Crystal record: SrCa3MgZn3 (Fmmm)

SrCa3MgZn3 was built from Sr4MgZn3 (P4/mmm) by rearranging the Mg and Zn atoms into a pattern of space group I4/mmm, then replacing 75% of the Sr by Ca in an ordered pattern.

The geometry is from r2SCAN (VASP, 450 eV cutoff) under symmetry constraints. Values from PBEsol (VASP) and the machine-learned potential MACE-MPA-0 follow a separate relaxation.

Computing times, on virtual CPUs of a shared Intel Xeon server
Method | k-points | One run
r2SCAN (VASP) | 4×4×4 | 4.3 min on 16 CPUs
PBEsol (VASP) | 4×4×4 | 2 min on 6 CPUs
MACE-MPA-0 | n/a | under 1 s on 1 CPU
One run is the wall time to compute the 16-atom cell from scratch, at fixed geometry with those k-points, plus any analysis of its bands, orbitals and charges, which differs between methods.

The density of states is a broadened average over interpolated bands, and can be 20% or more from the value at the Fermi level itself.

Orthorhombic, Fmmm (No. 69), with a = 10.690 Å, b = 10.734 Å, c = 15.118 Å
Mg 8i (0, 0, 0.3798)
Zn 8i (0, 0, 0.1389), 16j (1/4, 1/4, 0.1314)
Ca 8g (0.2374, 0, 0), 8d (1/4, 0, 1/4), 8c (0, 1/4, 1/4)
Sr 8h (0, 0.2349, 0)

Formation energy (eV/atom): r2SCAN gives −0.147, PBEsol gives −0.137, MACE-MPA-0 gives −0.171
Volume per atom (Å³): r2SCAN gives 27.11, PBEsol gives 26.09, MACE-MPA-0 gives 27.79
Bulk modulus (GPa): MACE-MPA-0 gives 26
Density of states within 0.4 eV of E_F (states/eV per atom): r2SCAN gives 0.73, PBEsol gives 0.76

It has no band gap in r2SCAN, and the states at the Fermi level are mainly Zn p and Ca d.

At 0 K, MACE-MPA-0 finds no imaginary vibration in a supercell of 64 atoms. Its r2SCAN energy of mixing from Sr4MgZn3 and Ca4MgZn3 in the I4/mmm structure is +11 meV/atom.